Relaxed structures: CsKBr2

Hydrostatic pressure was applied to CsKBr2. The atoms and the lattice relaxed at each pressure.

CsKBr2 (R-3m), relaxed in HSE06 (our DFT code):
{"group": "R-3m", "cell": {"a": 4.937, "c": 24.451}, "sites": [["Br", "6c", 0, 0, 0.2417], ["Cs", "3a", 0, 0, 0], ["K", "3b", 0, 0, 0.5]]}

CsKBr2 (R-3m), relaxed in PBEsol (our DFT code):
{"group": "R-3m", "cell": {"a": 4.84, "c": 23.981}, "sites": [["Br", "6c", 0, 0, 0.2416], ["Cs", "3a", 0, 0, 0], ["K", "3b", 0, 0, 0.5]]}

CsKBr2 (R-3m), relaxed in LDA (GPAW):
{"group": "R-3m", "cell": {"a": 4.707, "c": 23.442}, "sites": [["Br", "6c", 0, 0, 0.2405], ["Cs", "3a", 0, 0, 0], ["K", "3b", 0, 0, 0.5]]}

CsKBr2 (R-3m), relaxed in r2SCAN+SOC (our DFT code):
{"group": "R-3m", "cell": {"a": 4.889, "c": 24.402}, "sites": [["Br", "6c", 0, 0, 0.2409], ["Cs", "3a", 0, 0, 0], ["K", "3b", 0, 0, 0.5]]}

CsKBr2 (R-3m), relaxed in HSE12 (our DFT code):
{"group": "R-3m", "cell": {"a": 4.928, "c": 24.412}, "sites": [["Br", "6c", 0, 0, 0.2417], ["Cs", "3a", 0, 0, 0], ["K", "3b", 0, 0, 0.5]]}

CsKBr2 (R-3m), relaxed in BLYP+D3 (SIESTA):
{"group": "R-3m", "cell": {"a": 5.032, "c": 24.843}, "sites": [["Br", "6c", 0, 0, 0.2407], ["Cs", "3a", 0, 0, 0], ["K", "3b", 0, 0, 0.5]]}

CsKBr2 (R-3m), at 1 GPa, relaxed in HSE06 (our DFT code):
{"group": "R-3m", "cell": {"a": 4.817, "c": 23.982}, "sites": [["Br", "6c", 0, 0, 0.2411], ["Cs", "3a", 0, 0, 0], ["K", "3b", 0, 0, 0.5]]}

CsKBr2 (R-3m), at 1 GPa, relaxed in PBEsol (our DFT code):
{"group": "R-3m", "cell": {"a": 4.728, "c": 23.594}, "sites": [["Br", "6c", 0, 0, 0.241], ["Cs", "3a", 0, 0, 0], ["K", "3b", 0, 0, 0.5]]}

CsKBr2 (R-3m), at 1 GPa, relaxed in r2SCAN (our DFT code):
{"group": "R-3m", "cell": {"a": 4.773, "c": 24.049}, "sites": [["Br", "6c", 0, 0, 0.2404], ["Cs", "3a", 0, 0, 0], ["K", "3b", 0, 0, 0.5]]}

CsKBr2 (R-3m), at 1 GPa, relaxed in r2SCAN+SOC (our DFT code):
{"group": "R-3m", "cell": {"a": 4.772, "c": 24.047}, "sites": [["Br", "6c", 0, 0, 0.2404], ["Cs", "3a", 0, 0, 0], ["K", "3b", 0, 0, 0.5]]}

CsKBr2 (R-3m), at 1 GPa, relaxed in HSE12 (our DFT code):
{"group": "R-3m", "cell": {"a": 4.808, "c": 23.956}, "sites": [["Br", "6c", 0, 0, 0.2411], ["Cs", "3a", 0, 0, 0], ["K", "3b", 0, 0, 0.5]]}

CsKBr2 (R-3m), at 1 GPa, relaxed in BLYP+D3 (SIESTA):
{"group": "R-3m", "cell": {"a": 4.904, "c": 24.443}, "sites": [["Br", "6c", 0, 0, 0.2401], ["Cs", "3a", 0, 0, 0], ["K", "3b", 0, 0, 0.5]]}

CsKBr2 (R-3m), at 2 GPa, relaxed in HSE06 (our DFT code):
{"group": "R-3m", "cell": {"a": 4.722, "c": 23.684}, "sites": [["Br", "6c", 0, 0, 0.2407], ["Cs", "3a", 0, 0, 0], ["K", "3b", 0, 0, 0.5]]}

CsKBr2 (R-3m), at 2 GPa, relaxed in r2SCAN (our DFT code):
{"group": "R-3m", "cell": {"a": 4.676, "c": 23.859}, "sites": [["Br", "6c", 0, 0, 0.2401], ["Cs", "3a", 0, 0, 0], ["K", "3b", 0, 0, 0.5]]}

CsKBr2 (R-3m), at 2 GPa, relaxed in r2SCAN+SOC (our DFT code):
{"group": "R-3m", "cell": {"a": 4.675, "c": 23.859}, "sites": [["Br", "6c", 0, 0, 0.2401], ["Cs", "3a", 0, 0, 0], ["K", "3b", 0, 0, 0.5]]}

CsKBr2 (R-3m), at 2 GPa, relaxed in HSE12 (our DFT code):
{"group": "R-3m", "cell": {"a": 4.714, "c": 23.669}, "sites": [["Br", "6c", 0, 0, 0.2407], ["Cs", "3a", 0, 0, 0], ["K", "3b", 0, 0, 0.5]]}

CsKBr2 (R-3m), at 2 GPa, relaxed in BLYP+D3 (SIESTA):
{"group": "R-3m", "cell": {"a": 4.793, "c": 24.171}, "sites": [["Br", "6c", 0, 0, 0.2397], ["Cs", "3a", 0, 0, 0], ["K", "3b", 0, 0, 0.5]]}

CsKBr2 (R-3m), at 3 GPa, relaxed in HSE06 (our DFT code):
{"group": "R-3m", "cell": {"a": 4.64, "c": 23.509}, "sites": [["Br", "6c", 0, 0, 0.2404], ["Cs", "3a", 0, 0, 0], ["K", "3b", 0, 0, 0.5]]}

CsKBr2 (R-3m), at 3 GPa, relaxed in PBEsol (our DFT code):
{"group": "R-3m", "cell": {"a": 4.554, "c": 23.283}, "sites": [["Br", "6c", 0, 0, 0.2404], ["Cs", "3a", 0, 0, 0], ["K", "3b", 0, 0, 0.5]]}

CsKBr2 (R-3m), at 3 GPa, relaxed in LDA (GPAW):
{"group": "R-3m", "cell": {"a": 4.456, "c": 23.115}, "sites": [["Br", "6c", 0, 0, 0.2397], ["Cs", "3a", 0, 0, 0], ["K", "3b", 0, 0, 0.5]]}

CsKBr2 (R-3m), at 3 GPa, relaxed in r2SCAN+SOC (our DFT code):
{"group": "R-3m", "cell": {"a": 4.586, "c": 23.807}, "sites": [["Br", "6c", 0, 0, 0.2399], ["Cs", "3a", 0, 0, 0], ["K", "3b", 0, 0, 0.5]]}

CsKBr2 (R-3m), at 3 GPa, relaxed in HSE12 (our DFT code):
{"group": "R-3m", "cell": {"a": 4.632, "c": 23.506}, "sites": [["Br", "6c", 0, 0, 0.2404], ["Cs", "3a", 0, 0, 0], ["K", "3b", 0, 0, 0.5]]}

CsKBr2 (R-3m), at 3 GPa, relaxed in BLYP+D3 (SIESTA):
{"group": "R-3m", "cell": {"a": 4.691, "c": 24.029}, "sites": [["Br", "6c", 0, 0, 0.2395], ["Cs", "3a", 0, 0, 0], ["K", "3b", 0, 0, 0.5]]}
